Crystal record: CsRbNa2H4O4 (Cm)

This crystal was built from RbNaH2O2 (Pm; itself made from NaOH by substitution) by replacing 50% of the Rb by Cs in an ordered pattern.

VASP relaxed the cell in PBE, with PBE PAW potentials (H, O, Na_pv, Rb_sv, Cs_sv), a 520 eV cutoff, Gaussian smearing of 0.02 eV. That geometry also served for the hybrid HSE06@PBE (GPAW). A copy was also relaxed with the machine-learned potential SevenNet-0.

Computing times, on virtual CPUs of a shared Intel Xeon (Granite Rapids) server
Method | k-points | One run
PBE (VASP) | 5×5×4 | not given
HSE06@PBE (GPAW) | 3×3×3 | 4 min on 2 CPUs
SevenNet-0 | n/a | under 1 s on 1 CPU
One run is the wall time to compute the 12-atom cell from scratch, at fixed geometry with those k-points, plus any analysis of its bands, orbitals and charges, which differs between methods.

Method | Band gap (eV) | Formation energy (eV/atom) | Volume per atom (Å³) | Mean static permittivity
PBE | 2.44 | −1.266 | 18.58 | 9.0
HSE06@PBE | 4.10 | n/a | n/a | n/a
SevenNet-0 | n/a | −1.302 | 17.77 | n/a

In PBE the gap is direct in this ordered cell; the valence edge is mainly O p. Local-orbital LDA in the program CP2K has no result, as its relaxation didn't settle in 14 steps. r2SCAN+D3(BJ) in our DFT code has no result, as its relaxation didn't settle in 14 steps.

At 0 K, PBE finds no imaginary vibration at the zone centre, though PBE+D4 in our DFT code finds it unstable against strain.

The crystal is monoclinic (Cm). Its primitive cell in POSCAR format:
CsRbNa2H4O4
1.0
4.5494 4.1694 -0.1073
4.5494 -4.1694 -0.1073
-2.3082 0 -5.8231
H O Na Cs Rb
4 4 2 1 1
Direct
0.3469 0.2283 0.6493
0.7283 0.8469 0.6493
0.9938 0.4938 0.3504
0.4638 0.9638 0.3641
0.0485 0.5485 0.2416
0.5551 0.0551 0.3171
0.2955 0.2919 0.7872
0.7919 0.7955 0.7872
0.8285 0.8508 0.1584
0.3508 0.3285 0.1584
0.2764 0.7764 0.7688
0.8204 0.3204 0.7682